Relaxed structures: CoNiCu2

Films of CoNiCu2 with (11-20) faces were cut to different thicknesses. Each has the bulk's composition, and bare surfaces. The in-plane lattice was held at the bulk's, and all atoms relaxed.

The (11-20) surface of CoNiCu2 (P-6m2), 3.7 Å film, spin-polarized, relaxed in r2SCAN:
12
Lattice="8.3489 0 0 0 4.2865 0 0 0 15.4619" pbc="T T F"
Cu 2.053 0.675 6.525
Cu 6.296 0.675 6.525
Ni 0 3.582 6.604
Co 4.174 3.659 6.637
Ni 0 1.444 7.731
Co 4.174 1.485 7.731
Cu 2.059 2.804 7.731
Cu 6.29 2.804 7.731
Co 4.174 3.659 8.824
Cu 2.053 0.675 8.937
Cu 6.296 0.675 8.937
Ni 0 3.582 8.858

The (11-20) surface of CoNiCu2 (P-6m2), 3.7 Å film, spin-polarized, relaxed in PBEsol:
12
Lattice="8.2612 0 0 0 4.2648 0 0 0 15.4619" pbc="T T F"
Cu 2.054 0.686 6.522
Cu 6.207 0.686 6.522
Ni 0 3.566 6.605
Co 4.131 3.621 6.668
Ni 0 1.425 7.731
Co 4.131 1.464 7.731
Cu 2.033 2.791 7.731
Cu 6.229 2.791 7.731
Co 4.131 3.621 8.794
Cu 2.054 0.686 8.94
Cu 6.207 0.686 8.94
Ni 0 3.566 8.857

The (11-20) surface of CoNiCu2 (P-6m2), 4.9 Å film, spin-polarized, relaxed in r2SCAN:
16
Lattice="8.3489 0 0 0 4.2865 0 0 0 16.6928" pbc="T T F"
Cu 2.076 0.698 6.544
Cu 6.273 0.698 6.544
Ni 0 3.639 6.628
Co 4.174 3.555 6.633
Co 4.174 1.419 7.683
Ni 0 1.467 7.714
Cu 2.06 2.835 7.666
Cu 6.289 2.835 7.666
Cu 2.06 0.692 9.027
Cu 6.289 0.692 9.027
Ni 0 3.61 8.979
Co 4.174 3.562 9.009
Co 4.174 1.412 10.06
Ni 0 1.496 10.065
Cu 2.076 2.841 10.149
Cu 6.273 2.841 10.149

The (11-20) surface of CoNiCu2 (P-6m2), 4.9 Å film, spin-polarized, relaxed in PBEsol:
16
Lattice="8.2612 0 0 0 4.2648 0 0 0 16.6928" pbc="T T F"
Cu 2.041 0.68 6.535
Cu 6.22 0.68 6.535
Ni 0 3.582 6.628
Co 4.131 3.639 6.721
Ni 0 1.425 7.706
Co 4.131 1.453 7.691
Cu 2.04 2.801 7.673
Cu 6.221 2.801 7.673
Cu 2.04 0.668 9.02
Cu 6.221 0.668 9.02
Ni 0 3.557 8.986
Co 4.131 3.585 9.002
Co 4.131 1.507 9.972
Ni 0 1.449 10.065
Cu 2.041 2.812 10.157
Cu 6.22 2.812 10.157

The (11-20) surface of CoNiCu2 (P-6m2), 6.2 Å film, spin-polarized, relaxed in r2SCAN:
20
Lattice="8.3489 0 0 0 4.2865 0 0 0 17.9237" pbc="T T F"
Cu 2.078 0.694 6.518
Cu 6.271 0.694 6.518
Ni 0 3.643 6.631
Co 4.174 3.605 6.63
Co 4.174 1.435 7.748
Ni 0 1.45 7.694
Cu 2.063 2.83 7.67
Cu 6.286 2.83 7.67
Cu 2.044 0.703 8.962
Cu 6.305 0.703 8.962
Ni 0 3.542 8.962
Co 4.174 3.556 8.962
Co 4.174 1.435 10.176
Ni 0 1.45 10.23
Cu 2.063 2.83 10.254
Cu 6.286 2.83 10.254
Ni 0 3.643 11.293
Co 4.174 3.605 11.293
Cu 2.078 0.694 11.406
Cu 6.271 0.694 11.406

The (11-20) surface of CoNiCu2 (P-6m2), 6.2 Å film, spin-polarized, relaxed in PBEsol:
20
Lattice="8.2612 0 0 0 4.2648 0 0 0 17.9237" pbc="T T F"
Cu 2.05 0.689 6.519
Cu 6.211 0.689 6.519
Ni 0 3.585 6.633
Co 4.131 3.625 6.697
Ni 0 1.426 7.71
Co 4.131 1.447 7.729
Cu 2.042 2.81 7.675
Cu 6.219 2.81 7.675
Cu 2.045 0.696 8.962
Cu 6.216 0.696 8.962
Ni 0 3.532 8.962
Co 4.131 3.56 8.962
Ni 0 1.426 10.214
Co 4.131 1.447 10.195
Cu 2.042 2.81 10.249
Cu 6.219 2.81 10.249
Co 4.131 3.625 11.227
Ni 0 3.585 11.291
Cu 2.05 0.689 11.405
Cu 6.211 0.689 11.405

The (11-20) surface of CoNiCu2 (P-6m2), 7.4 Å film, spin-polarized, relaxed in r2SCAN:
24
Lattice="8.3489 0 0 0 4.2865 0 0 0 19.1547" pbc="T T F"
Cu 2.067 0.699 6.513
Cu 6.282 0.699 6.513
Ni 0 3.634 6.632
Co 4.174 3.613 6.646
Co 4.174 1.435 7.727
Ni 0 1.459 7.71
Cu 2.061 2.833 7.663
Cu 6.288 2.833 7.663
Cu 2.056 0.701 8.963
Cu 6.293 0.701 8.963
Co 4.174 3.546 8.985
Ni 0 3.566 8.972
Ni 0 1.423 10.183
Co 4.174 1.403 10.17
Cu 2.056 2.844 10.191
Cu 6.293 2.844 10.191
Ni 0 3.602 11.445
Co 4.174 3.578 11.428
Cu 2.061 0.69 11.492
Cu 6.288 0.69 11.492
Ni 0 1.491 12.523
Co 4.174 1.47 12.509
Cu 2.067 2.842 12.642
Cu 6.282 2.842 12.642

The (11-20) surface of CoNiCu2 (P-6m2), 7.4 Å film, spin-polarized, relaxed in PBEsol:
24
Lattice="8.2612 0 0 0 4.2648 0 0 0 19.1547" pbc="T T F"
Cu 2.042 0.69 6.519
Cu 6.219 0.69 6.519
Ni 0 3.589 6.634
Co 4.131 3.637 6.743
Ni 0 1.431 7.729
Co 4.131 1.457 7.705
Cu 2.042 2.808 7.669
Cu 6.219 2.808 7.669
Cu 2.049 0.691 8.961
Cu 6.213 0.691 8.961
Ni 0 3.533 8.967
Co 4.131 3.564 9.015
Co 4.131 1.432 10.14
Ni 0 1.401 10.188
Cu 2.049 2.824 10.194
Cu 6.213 2.824 10.194
Ni 0 3.563 11.426
Cu 2.042 0.675 11.485
Cu 6.219 0.675 11.485
Co 4.131 3.589 11.45
Co 4.131 1.505 12.411
Ni 0 1.456 12.521
Cu 2.042 2.823 12.636
Cu 6.219 2.823 12.636
